Relaxed structures: ScRhCuAl

In ScRhCuAl, every Al atom was replaced by Mg, Si or Zn. Each began in the structure of ScRhCuAl, and the atoms and the lattice relaxed within its symmetry.

ScRhCuAl (F-43m), relaxed in LDA (GPAW):
{"group": "F-43m", "cell": {"a": 6.11}, "sites": [["Al", "4b", 0, 0, 0.5], ["Cu", "4d", 0.25, 0.25, 0.75], ["Rh", "4c", 0.25, 0.25, 0.25], ["Sc", "4a", 0, 0, 0]]}

ScRhCuAl (F-43m), relaxed in OFR2 (VASP):
{"group": "F-43m", "cell": {"a": 6.174}, "sites": [["Al", "4b", 0, 0, 0.5], ["Cu", "4d", 0.25, 0.25, 0.75], ["Rh", "4c", 0.25, 0.25, 0.25], ["Sc", "4a", 0, 0, 0]]}

ScRhCuAl (F-43m), relaxed in LAK (VASP):
{"group": "F-43m", "cell": {"a": 6.275}, "sites": [["Al", "4b", 0, 0, 0.5], ["Cu", "4d", 0.25, 0.25, 0.75], ["Rh", "4c", 0.25, 0.25, 0.25], ["Sc", "4a", 0, 0, 0]]}

ScRhCuAl (F-43m), relaxed in optB88-vdW (CP2K):
{"group": "F-43m", "cell": {"a": 6.237}, "sites": [["Al", "4b", 0, 0, 0.5], ["Cu", "4d", 0.25, 0.25, 0.75], ["Rh", "4c", 0.25, 0.25, 0.25], ["Sc", "4a", 0, 0, 0]]}

ScRhCuMg (F-43m), relaxed in PBEsol (our DFT code):
{"group": "F-43m", "cell": {"a": 6.295}, "sites": [["Cu", "4d", 0.25, 0.25, 0.75], ["Mg", "4b", 0, 0, 0.5], ["Rh", "4c", 0.25, 0.25, 0.25], ["Sc", "4a", 0, 0, 0]]}

ScRhCuMg (F-43m), relaxed in LDA (GPAW):
{"group": "F-43m", "cell": {"a": 6.224}, "sites": [["Cu", "4d", 0.25, 0.25, 0.75], ["Mg", "4b", 0, 0, 0.5], ["Rh", "4c", 0.25, 0.25, 0.25], ["Sc", "4a", 0, 0, 0]]}

ScRhCuMg (F-43m), relaxed in OFR2 (VASP):
{"group": "F-43m", "cell": {"a": 6.302}, "sites": [["Cu", "4d", 0.25, 0.25, 0.75], ["Mg", "4b", 0, 0, 0.5], ["Rh", "4c", 0.25, 0.25, 0.25], ["Sc", "4a", 0, 0, 0]]}

ScRhCuMg (F-43m), relaxed in LAK (VASP):
{"group": "F-43m", "cell": {"a": 6.415}, "sites": [["Cu", "4d", 0.25, 0.25, 0.75], ["Mg", "4b", 0, 0, 0.5], ["Rh", "4c", 0.25, 0.25, 0.25], ["Sc", "4a", 0, 0, 0]]}

ScRhCuMg (F-43m), relaxed in HSE06 (our DFT code):
{"group": "F-43m", "cell": {"a": 6.357}, "sites": [["Cu", "4d", 0.25, 0.25, 0.75], ["Mg", "4b", 0, 0, 0.5], ["Rh", "4c", 0.25, 0.25, 0.25], ["Sc", "4a", 0, 0, 0]]}

ScRhCuMg (F-43m), relaxed in optB88-vdW (CP2K):
{"group": "F-43m", "cell": {"a": 6.377}, "sites": [["Cu", "4d", 0.25, 0.25, 0.75], ["Mg", "4b", 0, 0, 0.5], ["Rh", "4c", 0.25, 0.25, 0.25], ["Sc", "4a", 0, 0, 0]]}

ScRhCuSi (F-43m), unstable to distortion according to a learned potential, relaxed in PBEsol (our DFT code):
{"group": "F-43m", "cell": {"a": 6.069}, "sites": [["Cu", "4d", 0.25, 0.25, 0.75], ["Rh", "4c", 0.25, 0.25, 0.25], ["Sc", "4a", 0, 0, 0], ["Si", "4b", 0, 0, 0.5]]}

ScRhCuSi (F-43m), unstable to distortion according to a learned potential, relaxed in LDA (GPAW):
{"group": "F-43m", "cell": {"a": 6.023}, "sites": [["Cu", "4d", 0.25, 0.25, 0.75], ["Rh", "4c", 0.25, 0.25, 0.25], ["Sc", "4a", 0, 0, 0], ["Si", "4b", 0, 0, 0.5]]}

ScRhCuSi (F-43m), unstable to distortion according to a learned potential, relaxed in OFR2 (VASP):
{"group": "F-43m", "cell": {"a": 6.081}, "sites": [["Cu", "4d", 0.25, 0.25, 0.75], ["Rh", "4c", 0.25, 0.25, 0.25], ["Sc", "4a", 0, 0, 0], ["Si", "4b", 0, 0, 0.5]]}

ScRhCuSi (F-43m), unstable to distortion according to a learned potential, relaxed in LAK (VASP):
{"group": "F-43m", "cell": {"a": 6.174}, "sites": [["Cu", "4d", 0.25, 0.25, 0.75], ["Rh", "4c", 0.25, 0.25, 0.25], ["Sc", "4a", 0, 0, 0], ["Si", "4b", 0, 0, 0.5]]}

ScRhCuSi (F-43m), unstable to distortion according to a learned potential, relaxed in HSE06 (our DFT code):
{"group": "F-43m", "cell": {"a": 6.112}, "sites": [["Cu", "4d", 0.25, 0.25, 0.75], ["Rh", "4c", 0.25, 0.25, 0.25], ["Sc", "4a", 0, 0, 0], ["Si", "4b", 0, 0, 0.5]]}

ScRhCuSi (F-43m), unstable to distortion according to a learned potential, relaxed in optB88-vdW (CP2K):
{"group": "F-43m", "cell": {"a": 6.156}, "sites": [["Cu", "4d", 0.25, 0.25, 0.75], ["Rh", "4c", 0.25, 0.25, 0.25], ["Sc", "4a", 0, 0, 0], ["Si", "4b", 0, 0, 0.5]]}

ScRhCuZn (F-43m), relaxed in PBEsol (our DFT code):
{"group": "F-43m", "cell": {"a": 6.139}, "sites": [["Cu", "4d", 0.25, 0.25, 0.75], ["Rh", "4c", 0.25, 0.25, 0.25], ["Sc", "4a", 0, 0, 0], ["Zn", "4b", 0, 0, 0.5]]}

ScRhCuZn (F-43m), relaxed in LDA (GPAW):
{"group": "F-43m", "cell": {"a": 6.074}, "sites": [["Cu", "4d", 0.25, 0.25, 0.75], ["Rh", "4c", 0.25, 0.25, 0.25], ["Sc", "4a", 0, 0, 0], ["Zn", "4b", 0, 0, 0.5]]}

ScRhCuZn (F-43m), relaxed in OFR2 (VASP):
{"group": "F-43m", "cell": {"a": 6.153}, "sites": [["Cu", "4d", 0.25, 0.25, 0.75], ["Rh", "4c", 0.25, 0.25, 0.25], ["Sc", "4a", 0, 0, 0], ["Zn", "4b", 0, 0, 0.5]]}

ScRhCuZn (F-43m), relaxed in LAK (VASP):
{"group": "F-43m", "cell": {"a": 6.288}, "sites": [["Cu", "4d", 0.25, 0.25, 0.75], ["Rh", "4c", 0.25, 0.25, 0.25], ["Sc", "4a", 0, 0, 0], ["Zn", "4b", 0, 0, 0.5]]}

ScRhCuZn (F-43m), relaxed in HSE06 (our DFT code):
{"group": "F-43m", "cell": {"a": 6.218}, "sites": [["Cu", "4d", 0.25, 0.25, 0.75], ["Rh", "4c", 0.25, 0.25, 0.25], ["Sc", "4a", 0, 0, 0], ["Zn", "4b", 0, 0, 0.5]]}

ScRhCuZn (F-43m), relaxed in optB88-vdW (CP2K):
{"group": "F-43m", "cell": {"a": 6.237}, "sites": [["Cu", "4d", 0.25, 0.25, 0.75], ["Rh", "4c", 0.25, 0.25, 0.25], ["Sc", "4a", 0, 0, 0], ["Zn", "4b", 0, 0, 0.5]]}

ScRhCuSi (F-43m), held on the lattice of ScRhCuAl, relaxed in r2SCAN (our DFT code):
{"group": "F-43m", "cell": {"a": 6.195}, "sites": [["Cu", "4d", 0.25, 0.25, 0.75], ["Rh", "4c", 0.25, 0.25, 0.25], ["Sc", "4a", 0, 0, 0], ["Si", "4b", 0, 0, 0.5]]}

ScRhCuSi (F-43m), held on the lattice of ScRhCuAl, relaxed in PBEsol (our DFT code):
{"group": "F-43m", "cell": {"a": 6.164}, "sites": [["Cu", "4d", 0.25, 0.25, 0.75], ["Rh", "4c", 0.25, 0.25, 0.25], ["Sc", "4a", 0, 0, 0], ["Si", "4b", 0, 0, 0.5]]}

ScRhCuSi (F-43m), held on the lattice of ScRhCuAl, relaxed in LDA (GPAW):
{"group": "F-43m", "cell": {"a": 6.11}, "sites": [["Cu", "4d", 0.25, 0.25, 0.75], ["Rh", "4c", 0.25, 0.25, 0.25], ["Sc", "4a", 0, 0, 0], ["Si", "4b", 0, 0, 0.5]]}

ScRhCuSi (F-43m), held on the lattice of ScRhCuAl, relaxed in OFR2 (VASP):
{"group": "F-43m", "cell": {"a": 6.174}, "sites": [["Cu", "4d", 0.25, 0.25, 0.75], ["Rh", "4c", 0.25, 0.25, 0.25], ["Sc", "4a", 0, 0, 0], ["Si", "4b", 0, 0, 0.5]]}

ScRhCuSi (F-43m), held on the lattice of ScRhCuAl, relaxed in LAK (VASP):
{"group": "F-43m", "cell": {"a": 6.275}, "sites": [["Cu", "4d", 0.25, 0.25, 0.75], ["Rh", "4c", 0.25, 0.25, 0.25], ["Sc", "4a", 0, 0, 0], ["Si", "4b", 0, 0, 0.5]]}

ScRhCuSi (F-43m), held on the lattice of ScRhCuAl, relaxed in HSE06 (our DFT code):
{"group": "F-43m", "cell": {"a": 6.214}, "sites": [["Cu", "4d", 0.25, 0.25, 0.75], ["Rh", "4c", 0.25, 0.25, 0.25], ["Sc", "4a", 0, 0, 0], ["Si", "4b", 0, 0, 0.5]]}

ScRhCuSi (F-43m), held on the lattice of ScRhCuAl, relaxed in optB88-vdW (CP2K):
{"group": "F-43m", "cell": {"a": 6.237}, "sites": [["Cu", "4d", 0.25, 0.25, 0.75], ["Rh", "4c", 0.25, 0.25, 0.25], ["Sc", "4a", 0, 0, 0], ["Si", "4b", 0, 0, 0.5]]}
